Relaxed structures: PbSrZr2O6

The crystal structure of PbSrZr2O6 was changed from Cmmm to P4/mmm or Amm2. The composition was held, and the atoms and the lattice relaxed within each structure's symmetry.

PbSrZr2O6 (Cmmm), unstable to distortion according to a learned potential, relaxed in LDA (VASP):
{"group": "Cmmm", "cell": {"a": 8.033, "b": 8.112, "c": 4.16}, "sites": [["O", "4f", 0.25, 0.25, 0.5], ["O", "4g", 0.1942, 0, 0], ["O", "4i", 0, 0.3119, 0], ["Pb", "2d", 0, 0, 0.5], ["Sr", "2c", 0, 0.5, 0.5], ["Zr", "4e", 0.25, 0.25, 0]]}

PbSrZr2O6 (P4/mmm), unstable to distortion according to a learned potential, relaxed in LDA (VASP):
{"group": "P4/mmm", "cell": {"a": 4.107, "c": 8.219}, "sites": [["O", "1a", 0, 0, 0], ["O", "1b", 0, 0, 0.5], ["O", "4i", 0, 0.5, 0.2567], ["Pb", "1c", 0.5, 0.5, 0], ["Sr", "1d", 0.5, 0.5, 0.5], ["Zr", "2g", 0, 0, 0.251]]}

PbSrZr2O6 (Amm2), unstable to distortion according to a learned potential, relaxed in r2SCAN (VASP) (doubtful):
{"group": "Amm2", "cell": {"a": 8.299, "b": 5.869, "c": 5.963}, "sites": [["O", "2a", 0, 0, 0.4606], ["O", "2b", 0.5, 0, 0.4792], ["O", "8f", 0.257, 0.2371, 0.2269], ["Pb", "2a", 0, 0, 0.0691], ["Sr", "2b", 0.5, 0, 0.0316], ["Zr", "4c", 0.2525, 0, 0.5058]]}

PbSrZr2O6 (Amm2), unstable to distortion according to a learned potential, relaxed in LDA (VASP):
{"group": "Amm2", "cell": {"a": 8.191, "b": 5.798, "c": 5.901}, "sites": [["O", "2a", 0, 0, 0.4599], ["O", "2b", 0.5, 0, 0.4762], ["O", "8f", 0.257, 0.2345, 0.2262], ["Pb", "2a", 0, 0, 0.0671], ["Sr", "2b", 0.5, 0, 0.0379], ["Zr", "4c", 0.252, 0, 0.507]]}
